Relaxed structures: Hf2TiVO8

One point defect at a time was put into Hf2TiVO8: O vacancy (next to 2 Hf and 1 V); Hf vacancy (site 1 of 2); V-on-Hf antisite (site 2 of 2). The perfect cell has 36 atoms. Its lattice was held, and the atoms relaxed.

Hf2TiVO8 (P1), spin-polarized, relaxed in r2SCAN:
36
Lattice="-3.8664 -6.7238 -0.0324 1.9332 -4.988 -6.046 5.7996 -1.7358 6.0137" pbc="T T T"
O 0 -7.46 -4.507
O 1.933 -5.608 -4.358
Hf 1.933 -3.813 -3.65
O 0 -10.171 -3.117
O -1.933 -8.26 -3.01
O 1.933 -8.26 -3.01
Hf 0 -7.903 -2.491
Hf 3.866 -7.903 -2.491
O 1.933 -10.941 -1.608
O 0 -6.157 -1.632
O 3.866 -6.157 -1.632
O 1.933 -4.217 -1.575
Ti 3.866 -11.147 -1.199
Ti 0 -4.423 -1.166
Ti 3.866 -4.423 -1.166
O 0 -8.986 -0.691
O 3.866 -8.986 -0.691
O 0 -2.262 -0.658
O 3.867 -11.152 0.631
O 0 -4.429 0.663
O 3.867 -4.429 0.663
V 0.001 -9.039 1.06
V 3.867 -9.039 1.06
V 0.001 -2.315 1.092
O 1.933 -9.195 1.506
O 1.933 -2.472 1.539
O 0 -7.343 1.655
O 3.866 -7.343 1.655
Hf 0 -5.549 2.364
Hf 3.866 -5.549 2.364
O 1.933 -5.183 2.929
O 5.8 -5.183 2.929
O 3.866 -3.272 3.036
Hf 1.933 -9.639 3.522
O 1.933 -7.893 4.382
O 3.866 -5.953 4.438

Hf2TiVO8 (started in P1), spin-polarized, relaxed in PBEsol (doubtful: it relaxed to a cell whose proportions differ from the given one's by over 8%):
{"group": "Cm", "cell": {"a": 12.527, "b": 3.84, "c": 6.722, "beta": 106.36}, "sites": [["Hf", "2a", 0.1989, 0, 0.2797], ["Hf", "2a", 0.3029, 0.5, 0.7225], ["O", "2a", 0.0536, 0, 0.364], ["O", "2a", 0.1309, 0.5, 0.6918], ["O", "2a", 0.1346, 0, 0.9813], ["O", "2a", 0.2461, 0.5, 0.3561], ["O", "2a", 0.2562, 0, 0.6446], ["O", "2a", 0.363, 0.5, 0.0224], ["O", "2a", 0.3704, 0, 0.3087], ["O", "2a", 0.4437, 0.5, 0.6293], ["Ti", "2a", 0.0958, 0, 0.7016], ["V", "2a", 0.4042, 0.5, 0.2979]]}

A neutral O vacancy (next to 2 Hf and 1 V) in Hf2TiVO8 (P1), 36-atom cell, spin-polarized, relaxed in r2SCAN:
35
Lattice="-3.8664 -6.7238 -0.0324 1.9332 -4.988 -6.046 5.7996 -1.7358 6.0137" pbc="T T T"
O -0.201 -7.549 -4.439
O 1.833 -5.683 -4.385
Hf 1.925 -3.918 -3.687
O -0.032 -10.17 -3.156
O 1.911 -8.239 -2.971
Hf -0.011 -7.904 -2.419
Hf 3.864 -7.893 -2.417
O -0.052 -6.126 -1.671
O 3.866 -6.118 -1.654
O 1.934 -10.93 -1.619
O 1.925 -4.254 -1.599
Ti 3.879 -11.101 -1.168
Ti -0.002 -4.363 -1.167
Ti 3.859 -4.353 -1.163
O -0.101 -9.007 -0.751
O 3.869 -9.046 -0.745
O 0.088 -2.303 -0.716
O 3.867 -11.22 0.641
O -0.044 -4.426 0.675
O 3.917 -4.371 0.675
V -0.078 -9.064 1.129
V 3.87 -8.979 1.093
V 0.058 -2.412 1.155
O 3.896 -7.247 1.523
O 1.931 -2.514 1.536
O 2.142 -9.245 1.583
O 0.054 -7.349 1.635
Hf 0.003 -5.564 2.375
Hf 3.878 -5.515 2.36
O 1.938 -5.16 2.869
O 5.836 -5.138 2.893
O 3.888 -3.218 3.068
Hf 1.948 -9.642 3.599
O 1.99 -7.862 4.338
O 3.878 -5.909 4.423

A neutral O vacancy (next to 2 Hf and 1 V) in Hf2TiVO8 (P1), 36-atom cell, spin-polarized, relaxed in PBEsol (doubtful: it relaxed to a cell whose proportions differ from the given one's by over 8%):
35
Lattice="-3.8399 -6.7216 0.0003 1.92 -4.9572 -6.0095 5.7599 -1.7644 6.0098" pbc="T T T"
O -0.178 -7.537 -4.412
O 1.813 -5.661 -4.359
Hf 1.913 -3.875 -3.666
O -0.031 -10.149 -3.097
O 1.887 -8.224 -2.932
Hf -0.059 -7.904 -2.383
Hf 3.836 -7.896 -2.368
O 1.926 -10.913 -1.575
O -0.087 -6.115 -1.644
O 3.852 -6.117 -1.615
O 1.911 -4.258 -1.585
Ti -0.002 -4.355 -1.153
Ti 3.842 -11.088 -1.117
Ti 3.831 -4.348 -1.149
O -0.098 -8.999 -0.687
O 3.832 -9.027 -0.654
O 0.125 -2.28 -0.69
O 3.831 -11.232 0.684
O -0.038 -4.418 0.688
O 3.879 -4.399 0.686
V -0.044 -9.072 1.18
V 3.84 -8.979 1.176
V 0.074 -2.408 1.166
O 2.076 -9.265 1.594
O 3.855 -7.298 1.599
O 1.924 -2.521 1.559
O 0.052 -7.351 1.66
Hf -0.002 -5.557 2.383
Hf 3.851 -5.494 2.392
O 1.922 -5.153 2.894
O 5.794 -5.153 2.916
O 3.875 -3.258 3.07
Hf 1.991 -9.664 3.624
O 2.002 -7.871 4.344
O 3.847 -5.893 4.44

A neutral Hf vacancy (site 1 of 2) in Hf2TiVO8 (P1), 36-atom cell, spin-polarized, relaxed in r2SCAN:
35
Lattice="-3.8664 -6.7238 -0.0324 1.9332 -4.988 -6.046 5.7996 -1.7358 6.0137" pbc="T T T"
O -0.162 -7.476 -4.544
O 1.978 -5.698 -4.369
Hf 1.902 -3.838 -3.65
O 1.873 -8.277 -3.211
O -0.049 -10.119 -3.128
O -1.982 -8.257 -2.908
Hf 0.002 -7.938 -2.448
O 3.929 -6.007 -1.774
O -0.032 -6.134 -1.724
O 1.885 -10.956 -1.589
O 1.935 -4.263 -1.574
Ti 3.829 -11.147 -1.189
Ti -0.089 -4.421 -1.172
Ti 3.809 -4.308 -1.152
O 3.907 -8.985 -0.58
O 0.114 -8.933 -0.624
O -0.045 -2.315 -0.588
O 0.041 -4.511 0.635
O 3.784 -11.16 0.673
O 3.862 -4.373 0.677
V 3.988 -8.949 1.043
V 0.25 -9.03 1.208
O 1.927 -2.497 1.211
V 0.324 -2.387 1.243
O 1.951 -9.121 1.467
O -0.062 -7.398 1.621
O 3.851 -7.274 1.565
Hf -0.011 -5.489 2.396
Hf 3.792 -5.448 2.377
O 1.89 -5.457 2.911
O 5.78 -5.197 2.948
O 3.92 -3.217 2.872
Hf 5.76 -2.986 3.737
O 1.914 -7.919 4.476
O 3.834 -5.933 4.468

A neutral Hf vacancy (site 1 of 2) in Hf2TiVO8 (P1), 36-atom cell, spin-polarized, relaxed in PBEsol (doubtful: it relaxed to a cell whose proportions differ from the given one's by over 8%):
35
Lattice="-3.8399 -6.7216 0.0003 1.92 -4.9572 -6.0095 5.7599 -1.7644 6.0098" pbc="T T T"
O -0.143 -7.461 -4.485
O 1.955 -5.683 -4.333
Hf 1.889 -3.821 -3.638
O 1.877 -8.263 -3.152
O -0.048 -10.095 -3.073
O -1.963 -8.243 -2.866
Hf 0.014 -7.93 -2.393
O 3.876 -5.953 -1.762
O -0.017 -6.117 -1.683
O 1.903 -4.228 -1.556
O 1.874 -10.941 -1.537
Ti -0.084 -4.4 -1.156
Ti 3.822 -11.129 -1.137
Ti 3.788 -4.305 -1.144
O 0.123 -8.914 -0.568
O -0.045 -2.312 -0.577
O 3.876 -9.009 -0.525
O 3.766 -11.166 0.726
O 0.034 -4.497 0.656
O 3.829 -4.367 0.696
V 3.959 -8.974 1.105
O 1.923 -2.503 1.223
V 0.238 -9.049 1.252
V 0.313 -2.408 1.257
O 1.944 -9.143 1.526
O 3.825 -7.29 1.598
O -0.066 -7.406 1.661
Hf -0.014 -5.505 2.4
Hf 3.766 -5.455 2.381
O 1.875 -5.458 2.937
O 3.877 -3.234 2.891
O 5.737 -5.203 2.959
Hf 5.711 -3.009 3.743
O 1.895 -7.934 4.503
O 3.807 -5.949 4.475

A neutral V-on-Hf antisite (site 2 of 2) in Hf2TiVO8 (P1), 36-atom cell, spin-polarized, relaxed in r2SCAN:
36
Lattice="-3.8664 -6.7238 -0.0324 1.9332 -4.988 -6.046 5.7996 -1.7358 6.0137" pbc="T T T"
O 0.189 -7.413 -4.508
O 1.97 -5.372 -4.321
V 1.949 -3.888 -3.628
O -0.054 -10.152 -3.157
O -1.941 -8.113 -3.01
O 1.94 -8.324 -2.909
Hf 0.001 -7.906 -2.467
Hf 3.863 -7.963 -2.406
O 1.939 -4.188 -1.694
O 1.896 -10.95 -1.617
O 0.049 -6.152 -1.62
O 3.838 -6.191 -1.602
Ti 0.038 -4.384 -1.237
Ti 3.858 -4.439 -1.219
Ti 3.896 -11.119 -1.117
O 3.843 -9.069 -0.718
O -0.056 -8.971 -0.673
O 0.034 -2.256 -0.703
O 3.807 -4.431 0.631
O 3.91 -11.136 0.722
O 0.039 -4.385 0.653
V -0.035 -9.06 1.064
V 3.732 -9.069 1.141
V 0.014 -2.453 1.128
O 1.893 -9.197 1.455
O 3.899 -7.388 1.58
O 1.844 -2.442 1.556
O -0.032 -7.371 1.678
Hf 3.896 -5.542 2.338
Hf -0.021 -5.558 2.377
O 1.945 -5.219 2.884
O 5.856 -5.198 2.859
O 3.861 -3.292 3.005
Hf 1.928 -9.639 3.587
O 1.908 -7.866 4.384
O 3.899 -5.958 4.4

A neutral V-on-Hf antisite (site 2 of 2) in Hf2TiVO8 (P1), 36-atom cell, spin-polarized, relaxed in PBEsol (doubtful: it relaxed to a cell whose proportions differ from the given one's by over 8%):
36
Lattice="-3.8399 -6.7216 0.0003 1.92 -4.9572 -6.0095 5.7599 -1.7644 6.0098" pbc="T T T"
O 0.162 -7.415 -4.435
O 1.939 -5.389 -4.274
V 1.925 -3.873 -3.616
O -0.069 -10.141 -3.122
O -1.931 -8.125 -3.005
O 1.921 -8.313 -2.836
Hf -0.008 -7.915 -2.372
Hf 3.841 -7.934 -2.359
O 1.914 -4.166 -1.686
O 1.891 -10.922 -1.574
O 3.811 -6.161 -1.567
O 0.034 -6.142 -1.56
Ti 0.021 -4.376 -1.204
Ti 3.816 -4.392 -1.192
Ti 3.849 -11.118 -1.082
O 0.032 -2.207 -0.653
O 3.876 -9.053 -0.636
O -0.068 -8.978 -0.633
O 3.853 -11.203 0.748
O 0.034 -4.366 0.676
O 3.787 -4.422 0.66
V 0.051 -9.074 1.161
V 3.704 -9.108 1.178
V 0.004 -2.416 1.175
O 1.895 -9.198 1.374
O 3.845 -7.394 1.626
O 1.82 -2.465 1.601
O -0.013 -7.368 1.673
Hf 3.867 -5.575 2.342
Hf -0.025 -5.546 2.382
O 1.932 -5.213 2.906
O 5.822 -5.191 2.874
O 3.858 -3.279 3.009
Hf 1.93 -9.695 3.659
O 1.918 -7.889 4.364
O 3.88 -5.954 4.41
